Relaxed structures: Cs2SbSnH

One point defect at a time was put into Cs2SbSnH: Cs vacancy (15-fold site); Sb interstitial; Cu interstitial. The perfect cell has 30 atoms. Its lattice was held, and the atoms relaxed.

Cs2SbSnH (P-1), relaxed in r2SCAN:
{"group": "P-1", "cell": {"a": 4.572, "b": 7.47, "c": 11.709, "alpha": 79.09, "beta": 90.0, "gamma": 90.0}, "sites": [["Cs", "2i", 0.25, 0.2041, 0.5874], ["Cs", "2i", 0.25, 0.7098, 0.0643], ["H", "2i", 0.2501, 0.4504, 0.7907], ["Sb", "2i", 0.25, 0.1653, 0.2094], ["Sn", "2i", 0.25, 0.672, 0.6914]]}

A neutral Cs vacancy (15-fold site) in Cs2SbSnH (P-1), 30-atom cell, relaxed in r2SCAN:
29
Lattice="-7.4701 4.5722 -0.0544 7.4701 9.1445 0.0544 2.3 -4.5722 -11.4808" pbc="T T T"
Cs 4.248 1.108 -10.652
Cs -3.228 1.217 -10.659
Cs 4.285 5.682 -10.654
Sb 0.539 1.158 -9.175
H -2.277 3.478 -9.088
Sb 0.592 5.723 -9.055
Sb 7.983 5.693 -9.102
H 5.112 3.374 -8.961
H 5.147 8.016 -9.024
Sn -0.808 -1.132 -8.024
Sn -0.856 3.42 -7.984
Sn 6.615 3.431 -7.915
Cs 2.9 8.194 -6.754
Cs 2.85 3.229 -6.726
Cs -0.513 1.087 -4.799
Cs -0.609 5.682 -4.773
Cs 7.033 5.815 -4.771
Sn 3.143 5.718 -3.576
Sn -4.339 5.653 -3.524
Sn 3.154 10.345 -3.471
H 4.653 5.717 -2.535
H -2.855 1.141 -2.415
Sb 1.745 3.438 -2.396
H -2.862 5.706 -2.43
Sb 1.74 7.994 -2.395
Sb -5.733 3.429 -2.279
Cs -1.991 3.423 -0.771
Cs -2.013 8.037 -0.796
Cs 5.445 7.962 -0.72

A neutral Cs vacancy (15-fold site) in Cs2SbSnH (P-1), 30-atom cell, relaxed in PBEsol:
29
Lattice="-7.3257 4.5272 -0.0345 7.3257 9.0544 0.0345 2.2844 -4.5272 -11.2386" pbc="T T T"
Cs 4.199 1.096 -10.438
Cs -3.129 1.203 -10.426
Cs 4.234 5.628 -10.435
Sb 0.565 1.154 -8.997
H -2.257 3.445 -8.876
Sb 7.868 5.631 -8.937
Sb 0.616 5.665 -8.871
H 5.043 7.94 -8.856
H 4.994 3.338 -8.791
Sn -0.764 -1.119 -7.826
Sn -0.818 3.385 -7.783
Sn 6.504 3.396 -7.741
Cs 2.809 3.209 -6.588
Cs 2.864 8.099 -6.618
Cs -0.499 1.077 -4.686
Cs -0.59 5.63 -4.666
Cs 6.898 5.751 -4.681
Sn -4.243 5.595 -3.457
Sn 3.088 5.662 -3.527
Sn 3.105 10.246 -3.431
H 4.608 5.66 -2.489
H -2.767 5.653 -2.351
H -2.757 1.127 -2.346
Sb 1.701 3.403 -2.344
Sb 1.7 7.919 -2.342
Sb -5.633 3.393 -2.206
Cs -1.969 7.961 -0.775
Cs -1.953 3.387 -0.747
Cs 5.342 7.885 -0.719

A neutral Sb interstitial in Cs2SbSnH (P-1), 30-atom cell, spin-polarized, relaxed in r2SCAN:
31
Lattice="-7.4701 4.5722 -0.0544 7.4701 9.1445 0.0544 2.3 -4.5722 -11.4808" pbc="T T T"
Cs -3.864 1.269 -11.131
Cs 4.412 1.019 -10.705
Cs 4.413 5.747 -10.69
H -1.93 -0.585 -10.15
H -1.77 3.247 -9.662
Sb 0.876 5.644 -9.205
H 5.348 3.24 -9.073
Sb 7.995 5.479 -8.934
Sb 0.924 1.156 -8.807
Sn -1.695 0.097 -8.483
Sn -0.71 3.479 -8.178
Sn -0.712 7.67 -7.979
Sb 6.172 6.671 -7.287
Cs -4.593 3.118 -6.711
Cs 3.1 3.559 -6.706
Cs 2.707 7.948 -6.403
Cs -0.513 0.958 -5.024
Cs -0.671 5.531 -4.754
Cs -0.714 9.941 -4.057
Sn -4.382 5.647 -3.654
Sn 3.124 5.639 -3.362
Sn 3.259 10.183 -3.207
Sb 1.555 3.346 -2.548
Sb -5.833 3.369 -2.525
H -2.957 5.675 -2.495
Sb 1.679 7.872 -2.242
H 4.386 5.502 -2.027
H 4.248 10.264 -1.68
Cs -2.151 3.563 -0.655
Cs 5.428 7.855 -0.707
Cs -2.116 7.745 -0.587

A neutral Sb interstitial in Cs2SbSnH (P-1), 30-atom cell, spin-polarized, relaxed in PBEsol:
31
Lattice="-7.3257 4.5272 -0.0345 7.3257 9.0544 0.0345 2.2844 -4.5272 -11.2386" pbc="T T T"
Cs -3.749 1.296 -10.901
Cs 4.372 1.001 -10.466
Cs 4.342 5.714 -10.42
H -1.908 -0.597 -9.977
H -1.748 3.16 -9.508
Sb 0.83 5.572 -8.953
H 5.198 3.258 -8.914
Sb 7.912 5.463 -8.825
Sb 0.952 1.112 -8.622
Sn -1.674 0.08 -8.296
Sn -0.732 3.373 -7.984
Sn 6.622 3.16 -7.77
Sb 6.08 6.582 -7.107
Cs 3.038 3.525 -6.56
Cs -4.533 3.046 -6.538
Cs 2.685 7.879 -6.305
Cs -0.507 0.919 -4.904
Cs -0.635 5.489 -4.715
Cs -0.67 9.859 -3.929
Sn -4.277 5.586 -3.596
Sn 3.092 5.611 -3.314
Sn 3.215 10.071 -3.14
Sb 1.531 3.326 -2.534
H -2.825 5.634 -2.462
Sb -5.699 3.343 -2.42
Sb 1.65 7.793 -2.154
H 4.359 5.448 -1.976
H 4.209 10.153 -1.61
Cs 5.337 7.771 -0.669
Cs -2.106 3.534 -0.641
Cs -2.051 7.667 -0.564

A neutral Cu interstitial in Cs2SbSnH (P-1), 30-atom cell, spin-polarized, relaxed in r2SCAN:
31
Lattice="-7.4701 4.5722 -0.0544 7.4701 9.1445 0.0544 2.3 -4.5722 -11.4808" pbc="T T T"
Cs -3.836 1.494 -11.13
Cs 4.389 1.08 -10.677
Cs 4.329 5.786 -10.614
H -2.915 -0.658 -9.64
Cu -1.531 -0.112 -9.304
H -2.15 3.262 -9.153
H 5.17 3.358 -8.982
Sb 7.974 5.632 -8.986
Sb 0.608 5.664 -9.05
Sb 0.679 0.981 -8.923
Sn -0.791 3.359 -7.929
Sn 6.598 3.343 -7.832
Sn -0.488 -1.425 -7.371
Cs 3.038 8.037 -6.9
Cs -4.337 3.27 -6.665
Cs 2.882 3.444 -6.661
Cs -0.546 5.721 -4.73
Cs -0.592 1.111 -4.648
Cs -0.559 10.06 -4.476
Sn -4.295 5.692 -3.619
Sn 3.223 5.834 -3.522
Sn 3.143 10.211 -3.424
Sb 1.747 3.504 -2.584
H -2.864 5.739 -2.47
Sb -5.734 3.426 -2.423
H 4.599 5.679 -2.306
H 4.567 10.243 -2.262
Sb 1.733 7.957 -2.21
Cs -2.164 3.465 -0.786
Cs -2.118 7.889 -0.627
Cs 5.462 7.939 -0.637

A neutral Cu interstitial in Cs2SbSnH (P-1), 30-atom cell, spin-polarized, relaxed in PBEsol:
31
Lattice="-7.3257 4.5272 -0.0345 7.3257 9.0544 0.0345 2.2844 -4.5272 -11.2386" pbc="T T T"
Cs -3.714 1.468 -10.872
Cs 4.335 1.066 -10.448
Cs 4.26 5.701 -10.423
H -2.858 -0.732 -9.475
Cu -1.474 -0.169 -9.142
H -2.109 3.221 -8.976
Sb 0.628 5.621 -8.856
H 5.054 3.34 -8.818
Sb 7.829 5.622 -8.82
Sb 0.706 0.959 -8.727
Sn -0.753 3.321 -7.739
Sn 6.484 3.332 -7.661
Sn -0.458 -1.378 -7.148
Cs 2.994 7.969 -6.777
Cs -4.22 3.247 -6.49
Cs 2.84 3.416 -6.525
Cs -0.527 5.667 -4.635
Cs -0.582 1.122 -4.524
Cs -0.541 9.958 -4.376
Sn -4.201 5.643 -3.546
Sn 3.179 5.787 -3.477
Sn 3.085 10.099 -3.372
Sb 1.714 3.48 -2.518
Sb -5.631 3.395 -2.355
H -2.761 5.689 -2.396
H 4.558 5.63 -2.251
Sb 1.682 7.866 -2.155
H 4.508 10.136 -2.196
Cs -2.107 3.434 -0.782
Cs -2.085 7.816 -0.598
Cs 5.353 7.868 -0.623
